Relaxed structures: TiPd3

In TiPd3, one Pd atom in 24 was replaced by Co or Ag. All runs used one cell of 32 atoms, in which the atoms and the lattice relaxed.

Co substituting for Pd in TiPd3 (Pm-3m), 1 in 24, relaxed in r2SCAN:
{"group": "P4/mmm", "cell": {"a": 7.748, "c": 7.787}, "sites": [["Co", "1a", 0, 0, 0], ["Pd", "1b", 0, 0, 0.5], ["Pd", "1c", 0.5, 0.5, 0], ["Pd", "1d", 0.5, 0.5, 0.5], ["Pd", "2e", 0, 0.5, 0.5], ["Pd", "2f", 0, 0.5, 0], ["Pd", "8s", 0, 0.2474, 0.2471], ["Pd", "8t", 0.2498, 0.5, 0.2504], ["Ti", "4j", 0.241, 0.241, 0], ["Ti", "4k", 0.2516, 0.2516, 0.5]]}

Co substituting for Pd in TiPd3 (Pm-3m), 1 in 24, relaxed in PBEsol:
{"group": "P4/mmm", "cell": {"a": 7.7, "c": 7.733}, "sites": [["Co", "1a", 0, 0, 0], ["Pd", "1b", 0, 0, 0.5], ["Pd", "1c", 0.5, 0.5, 0], ["Pd", "1d", 0.5, 0.5, 0.5], ["Pd", "2e", 0, 0.5, 0.5], ["Pd", "2f", 0, 0.5, 0], ["Pd", "8s", 0, 0.2474, 0.2472], ["Pd", "8t", 0.2498, 0.5, 0.2503], ["Ti", "4j", 0.2418, 0.2418, 0], ["Ti", "4k", 0.2513, 0.2513, 0.5]]}

Co substituting for Pd in TiPd3 (Pm-3m), 1 in 24, relaxed in r2SCAN+rVV10:
{"group": "P4/mmm", "cell": {"a": 7.72, "c": 7.758}, "sites": [["Co", "1a", 0, 0, 0], ["Pd", "1b", 0, 0, 0.5], ["Pd", "1c", 0.5, 0.5, 0], ["Pd", "1d", 0.5, 0.5, 0.5], ["Pd", "2e", 0, 0.5, 0.5], ["Pd", "2f", 0, 0.5, 0], ["Pd", "8s", 0, 0.2474, 0.2472], ["Pd", "8t", 0.2498, 0.5, 0.2502], ["Ti", "4j", 0.2413, 0.2413, 0], ["Ti", "4k", 0.2514, 0.2514, 0.5]]}

Ag substituting for Pd in TiPd3 (Pm-3m), 1 in 24, relaxed in r2SCAN:
{"group": "P4/mmm", "cell": {"a": 7.824, "c": 7.753}, "sites": [["Ag", "1a", 0, 0, 0], ["Pd", "1b", 0, 0, 0.5], ["Pd", "1c", 0.5, 0.5, 0], ["Pd", "1d", 0.5, 0.5, 0.5], ["Pd", "2e", 0, 0.5, 0.5], ["Pd", "2f", 0, 0.5, 0], ["Pd", "8s", 0, 0.251, 0.2496], ["Pd", "8t", 0.2499, 0.5, 0.2504], ["Ti", "4j", 0.2564, 0.2564, 0], ["Ti", "4k", 0.2491, 0.2491, 0.5]]}

Ag substituting for Pd in TiPd3 (Pm-3m), 1 in 24, relaxed in PBEsol:
{"group": "P4/mmm", "cell": {"a": 7.769, "c": 7.707}, "sites": [["Ag", "1a", 0, 0, 0], ["Pd", "1b", 0, 0, 0.5], ["Pd", "1c", 0.5, 0.5, 0], ["Pd", "1d", 0.5, 0.5, 0.5], ["Pd", "2e", 0, 0.5, 0.5], ["Pd", "2f", 0, 0.5, 0], ["Pd", "8s", 0, 0.251, 0.2497], ["Pd", "8t", 0.2499, 0.5, 0.2504], ["Ti", "4j", 0.2559, 0.2559, 0], ["Ti", "4k", 0.2492, 0.2492, 0.5]]}

Ag substituting for Pd in TiPd3 (Pm-3m), 1 in 24, relaxed in r2SCAN+rVV10:
{"group": "P4/mmm", "cell": {"a": 7.794, "c": 7.725}, "sites": [["Ag", "1a", 0, 0, 0], ["Pd", "1b", 0, 0, 0.5], ["Pd", "1c", 0.5, 0.5, 0], ["Pd", "1d", 0.5, 0.5, 0.5], ["Pd", "2e", 0, 0.5, 0.5], ["Pd", "2f", 0, 0.5, 0], ["Pd", "8s", 0, 0.2509, 0.2496], ["Pd", "8t", 0.2499, 0.5, 0.2505], ["Ti", "4j", 0.2562, 0.2562, 0], ["Ti", "4k", 0.2492, 0.2492, 0.5]]}
